Computed properties of HfNb2Ni6Ga3 (Immm)

HfNb2Ni6Ga3 was built from VNi2Ga (Fm-3m) by replacing V by Nb, then replacing 33.3% of the Nb by Hf in an ordered pattern.

PBEsol: plane-wave DFT, gave the structure
HSE06: hybrid DFT, relaxed for itself
SevenNet-l3i5: machine-learned potential, relaxed for itself
HISS: hybrid DFT, relaxed for itself

Computing times, on virtual CPUs of a shared AMD EPYC server
Method | k-points | One run
PBEsol | 8×8×8 | 98 s on 1 CPU
r2SCAN | 8×8×8 | 91 s on 1 CPU
HSE06 | 8×8×8 | 64 s on 16 CPUs
HISS | 8×8×8 | 67 s on 16 CPUs
SevenNet-l3i5 | n/a | under 1 s on 1 CPU
One run is the wall time to compute the 12-atom cell from scratch, at fixed geometry with those k-points, plus any analysis of its bands, orbitals and charges, which differs between methods.

The properties listed below are for a state with no moment on Ni. HSE06 tends to make a metal's bands too wide and its moments too large, so a GGA is often nearer to measurement. HISS tends to make a metal's bands too wide and its moments too large, so a GGA is often nearer to measurement. HISS is a doubly range-separated hybrid on PBE, with exact exchange only at middle range. The density of states is a broadened average over interpolated bands, and can be 20% or more from the value at the Fermi level itself.

The crystal is orthorhombic (Immm). Its primitive cell in extended XYZ format, in Å:
12
Lattice="2.9804 2.9804 0 0 0 5.918 2.9709 -5.9513 -2.959" pbc="T T T"
Hf 0 0 0
Nb 2.962 -2.962 0
Nb 2.99 -0.009 2.959
Ni 1.49 1.49 1.574
Ni 4.434 -1.453 1.424
Ni 1.517 -1.517 4.383
Ni 1.49 1.49 4.344
Ni 4.434 -1.453 -1.424
Ni 1.517 -1.517 1.535
Ga 0 0 2.959
Ga 3.001 -3.001 2.959
Ga 2.951 0.03 0

Formation energy (eV/atom): PBEsol gives −0.451, HSE06 gives −0.462, SevenNet-l3i5 gives −0.429
Volume per atom (Å³): PBEsol gives 13.11, HSE06 gives 13.28, SevenNet-l3i5 gives 13.69, HISS gives 13.11
Density of states within 0.4 eV of E_F (states/eV per atom): PBEsol gives 0.67, HSE06 gives 0.44, HISS gives 0.40

It has no band gap in PBEsol. It has none in HSE06 or HISS either.

At 0 K, PBEsol finds it unstable, with imaginary vibration at the zone centre (down to 46i cm⁻¹).